Hexagonal Gd5Ni9As4P3 from first principles

The starting structure is that of Ca5Ni9As7 (P-6), with Ca replaced by Gd, and the As on one of its sites replaced by P.

VASP relaxed the atoms and the lattice in PBE+U, with PBE PAW potentials (P, Ni_pv, As, Gd), a 520 eV cutoff, Gaussian smearing of 0.1 eV, U = 6 eV on Gd f and 3×3×7 k-points along the computed cell's own vectors. The spins are collinear and spin–orbit coupling is left out, so no moment has an orbital part. An atom's moment is the part within a sphere round it, so the atoms' moments needn't add up to the cell's. In a test, a search of spin orders like the one below ended with antiparallel spins for three in four known antiferromagnets, and with parallel ones for seven in eight ferromagnets.

Computing times, on virtual CPUs of a shared server
Method | k-points | Work | Runs | Total CPU time
PBE+U (VASP) | 3×3×7 | 1 cell of 21 atoms, relaxed | 5 | 31 h
A total includes any relaxation, mostly from another method's geometry, and further runs for band edges, spin states, other properties or references, whose cells and meshes can differ.

The PBE+U formation energy is against the pure elements, each relaxed by the same method, and has no fitted corrections. In a test on known compounds, such values lay typically 0.05 eV per atom from measured enthalpies, and over 0.18 in one case of ten. It doesn't show whether the crystal is stable against other compounds.

The crystal is hexagonal (P-6). Its 21-atom cell in extended XYZ format, in Å:
21
Lattice="9.7734 0 0 -4.8867 8.464 0 0 0 4.0505" pbc="T T T"
P 2.274 5.609 0
P -1.166 3.69 0
P -1.108 7.629 0
Ni 1.094 7.713 0
Ni 1.246 3.66 0
Ni -2.34 5.555 0
Ni 7.701 1.358 0
Ni 2.212 1.115 0
Ni 4.746 5.99 0
Ni 7.373 3.746 2.025
Ni 4.444 0.206 2.025
Ni 2.842 4.512 2.025
As 6.51 1.376 2.025
As 2.824 2.138 2.025
As 5.326 4.95 2.025
As 0 0 0
Gd 3.112 7.393 2.025
Gd -0.04 2.072 2.025
Gd -3.072 7.463 2.025
Gd 4.887 2.821 0
Gd 0 5.643 2.025

Spin moments in μB, in the same order of atoms:
PBE+U: −0.02 −0.02 −0.02 −0.05 −0.05 −0.05 −0.04 −0.04 −0.04 −0.03 −0.03 −0.03 −0.02 −0.02 −0.02 −0.04 6.89 6.89 6.89 6.89 6.90

Net spin moment of the 21-atom cell: PBE+U gives 35.29 μB
Formation energy: PBE+U gives −0.843 eV/atom
Volume: PBE+U gives 15.96 Å³ per atom

In PBE+U the state given has parallel spins, and no gap or one of under 0.1 eV. Its spins started with sizes of 1.5 μB on Ni and 7 μB on Gd. The crystal was first relaxed from a start with the spin of Gd opposed to those of the 3d metals, and two other patterns of signs were then tried at that geometry. The first state is the one given. The nearest other had antiparallel spins that don't cancel, with a net moment of 6.94 μB for this cell, and lay within 1 meV per atom of Gd of it, above or below. So small a difference leaves the true order open. The relaxation kept the symmetry of the atoms and their starting spins. Any distortions of under 0.02 Å were then averaged out.